Relaxed structures: Sr2Pt4Ga3As

One point defect at a time was put into Sr2Pt4Ga3As: Ga vacancy (4-fold site); Ga vacancy (5-fold site); Pt interstitial. The perfect cell has 30 atoms. Its lattice was held, and the atoms relaxed.

Sr2Pt4Ga3As (C222), relaxed in r2SCAN:
{"group": "C222", "cell": {"a": 6.021, "b": 6.651, "c": 9.889}, "sites": [["As", "2d", 0, 0, 0.5], ["Ga", "2c", 0, 0.5, 0.5], ["Ga", "4k", 0.25, 0.25, 0.1227], ["Pt", "2a", 0, 0, 0], ["Pt", "2b", 0, 0.5, 0], ["Pt", "4k", 0.25, 0.25, 0.379], ["Sr", "4k", 0.25, 0.25, 0.749]]}

Sr2Pt4Ga3As (C222), relaxed in PBEsol:
{"group": "C222", "cell": {"a": 5.978, "b": 6.561, "c": 9.908}, "sites": [["As", "2d", 0, 0, 0.5], ["Ga", "2c", 0, 0.5, 0.5], ["Ga", "4k", 0.25, 0.25, 0.1244], ["Pt", "2a", 0, 0, 0], ["Pt", "2b", 0, 0.5, 0], ["Pt", "4k", 0.25, 0.25, 0.378], ["Sr", "4k", 0.25, 0.25, 0.7491]]}

A neutral Ga vacancy (4-fold site) in Sr2Pt4Ga3As (C222), 30-atom cell, relaxed in r2SCAN:
{"group": "C222", "cell": {"a": 6.651, "b": 18.062, "c": 9.889}, "sites": [["As", "2c", 0, 0.5, 0.5], ["As", "4h", 0, 0.1614, 0.5], ["Ga", "4h", 0, 0.3315, 0.5], ["Ga", "4k", 0.25, 0.25, 0.8752], ["Ga", "8l", 0.249, 0.4169, 0.1236], ["Pt", "2a", 0, 0, 0], ["Pt", "2b", 0, 0.5, 0], ["Pt", "4g", 0, 0.1667, 0], ["Pt", "4g", 0, 0.3334, 0], ["Pt", "4k", 0.25, 0.25, 0.6176], ["Pt", "8l", 0.2425, 0.4144, 0.3795], ["Sr", "4k", 0.25, 0.25, 0.2506], ["Sr", "8l", 0.2423, 0.0812, 0.7416]]}

A neutral Ga vacancy (4-fold site) in Sr2Pt4Ga3As (C222), 30-atom cell, relaxed in PBEsol:
{"group": "C222", "cell": {"a": 6.561, "b": 17.934, "c": 9.908}, "sites": [["As", "2c", 0, 0.5, 0.5], ["As", "4h", 0, 0.1618, 0.5], ["Ga", "4h", 0, 0.3321, 0.5], ["Ga", "4k", 0.25, 0.25, 0.8737], ["Ga", "8l", 0.249, 0.4169, 0.1261], ["Pt", "2a", 0, 0, 0], ["Pt", "2b", 0, 0.5, 0], ["Pt", "4g", 0, 0.1665, 0], ["Pt", "4g", 0, 0.3335, 0], ["Pt", "4k", 0.25, 0.25, 0.6185], ["Pt", "8l", 0.2448, 0.4155, 0.3802], ["Sr", "4k", 0.25, 0.25, 0.2512], ["Sr", "8l", 0.2427, 0.0814, 0.7423]]}

A neutral Ga vacancy (5-fold site) in Sr2Pt4Ga3As (C222), 30-atom cell, relaxed in r2SCAN:
29
Lattice="-4.703 -4.703 0 -8.7374 4.0345 0 0 0 -9.8886" pbc="T T T"
Ga -11.2 -0.557 -8.729
Ga -6.71 -0.335 -8.676
Ga -2.25 -0.11 -8.676
Sr -9.057 -2.658 -7.49
Sr -4.606 -2.491 -7.49
Sr -8.849 1.794 -7.388
Pt -11.2 -0.557 -6.182
Pt -6.695 -0.359 -6.129
Pt -2.265 -0.087 -6.129
Ga -2.471 -2.357 -4.991
Ga -6.489 1.911 -4.991
As -4.693 -4.616 -4.947
Ga -6.832 -2.574 -4.885
As -8.97 -0.533 -4.947
As -4.48 -0.223 -4.885
Pt -8.849 1.794 -4.123
Pt -4.62 -2.438 -3.638
Pt -4.341 1.992 -3.638
Sr -11.2 -0.557 -2.463
Sr -6.83 -0.213 -2.406
Sr -2.131 -0.232 -2.406
Ga -9.14 -2.635 -1.099
Ga -4.523 -2.514 -1.099
Pt -6.832 -2.574 -0.016
Pt -8.944 -0.303 -0.002
Pt -4.48 -0.223 -0.004
Pt -10.918 1.688 -0.003
Pt -6.78 1.901 -0.003
Pt -8.754 3.892 -0.002

A neutral Ga vacancy (5-fold site) in Sr2Pt4Ga3As (C222), 30-atom cell, relaxed in PBEsol:
29
Lattice="-4.6392 -4.6392 0 -8.6603 4.0211 0 0 0 -9.9084" pbc="T T T"
Ga -11.083 -0.515 -8.771
Ga -6.632 -0.315 -8.665
Ga -2.234 -0.097 -8.665
Sr -8.96 -2.596 -7.511
Sr -4.545 -2.455 -7.511
Sr -8.763 1.805 -7.396
Pt -11.083 -0.515 -6.237
Pt -6.63 -0.331 -6.142
Pt -2.237 -0.082 -6.142
As -4.621 -4.551 -4.961
Ga -2.438 -2.336 -4.999
As -8.884 -0.5 -4.961
Ga -6.429 1.924 -4.999
Ga -6.753 -2.526 -4.889
As -4.433 -0.206 -4.891
Pt -8.763 1.805 -4.099
Pt -4.562 -2.401 -3.622
Pt -4.304 1.989 -3.622
Sr -11.083 -0.515 -2.46
Sr -6.75 -0.197 -2.417
Sr -2.116 -0.215 -2.417
Ga -9.052 -2.563 -1.098
Ga -4.454 -2.488 -1.098
Pt -6.753 -2.526 -0.011
Pt -8.828 -0.242 -0.018
Pt -4.433 -0.206 -0.005
Pt -10.775 1.728 -0.022
Pt -6.751 1.881 -0.022
Pt -8.699 3.851 -0.018

A neutral Pt interstitial in Sr2Pt4Ga3As (C222), 30-atom cell, relaxed in r2SCAN:
31
Lattice="-4.703 -4.703 0 -8.7374 4.0345 0 0 0 -9.8886" pbc="T T T"
Pt -13.392 -0.635 -9.862
Pt -8.952 -0.446 -9.855
Pt -4.511 -0.257 -9.862
Pt -6.6 1.905 -9.637
Ga -2.232 -0.112 -8.775
Ga -11.174 -0.538 -8.602
Ga -6.73 -0.354 -8.602
Sr -4.583 -2.463 -7.443
Sr -8.831 1.805 -7.378
Sr -4.369 2.006 -7.378
Pt -2.232 -0.112 -6.299
Pt -11.229 -0.552 -6.088
Pt -6.675 -0.34 -6.088
Ga -6.787 -2.648 -5.074
Ga -2.379 -2.278 -5.074
As -4.742 -4.677 -4.962
As -8.952 -0.446 -4.99
As -4.424 -0.25 -4.962
Ga -6.6 1.905 -4.91
Pt -8.939 -2.697 -3.827
Pt -4.583 -2.463 -3.771
Pt -8.964 1.805 -3.827
Sr -6.873 -0.784 -2.517
Sr -11.03 -0.108 -2.517
Sr -2.232 -0.112 -2.468
Pt -6.6 1.905 -2.432
Ga -4.583 -2.463 -1.194
Ga -8.775 1.822 -1.151
Ga -4.426 1.989 -1.151
Pt -6.854 -2.544 0.001
Pt -11.05 1.652 0.001

A neutral Pt interstitial in Sr2Pt4Ga3As (C222), 30-atom cell, relaxed in PBEsol:
31
Lattice="-4.6392 -4.6392 0 -8.6603 4.0211 0 0 0 -9.9084" pbc="T T T"
Pt -13.238 -0.576 -9.881
Pt -8.858 -0.412 -9.873
Pt -4.478 -0.249 -9.881
Pt -6.538 1.907 -9.664
Ga -2.208 -0.103 -8.793
Ga -11.05 -0.496 -8.595
Ga -6.666 -0.329 -8.595
Sr -4.528 -2.423 -7.454
Sr -8.744 1.818 -7.396
Sr -4.333 1.997 -7.396
Pt -2.208 -0.103 -6.328
Pt -11.108 -0.514 -6.107
Pt -6.607 -0.311 -6.107
Ga -6.713 -2.598 -5.081
Ga -2.342 -2.247 -5.081
As -8.858 -0.412 -4.998
As -4.373 -0.225 -4.98
As -0.044 0.018 -4.98
Ga -6.538 1.907 -4.914
Pt -8.842 -2.64 -3.81
Pt -4.528 -2.423 -3.781
Pt -8.874 1.815 -3.81
Sr -6.798 -0.761 -2.525
Sr -10.918 -0.064 -2.525
Sr -2.208 -0.103 -2.473
Pt -6.538 1.907 -2.428
Ga -4.528 -2.423 -1.233
Ga -8.705 1.836 -1.16
Ga -4.372 1.979 -1.16
Pt -6.76 -2.488 -0.003
Pt -10.955 1.663 -0.003
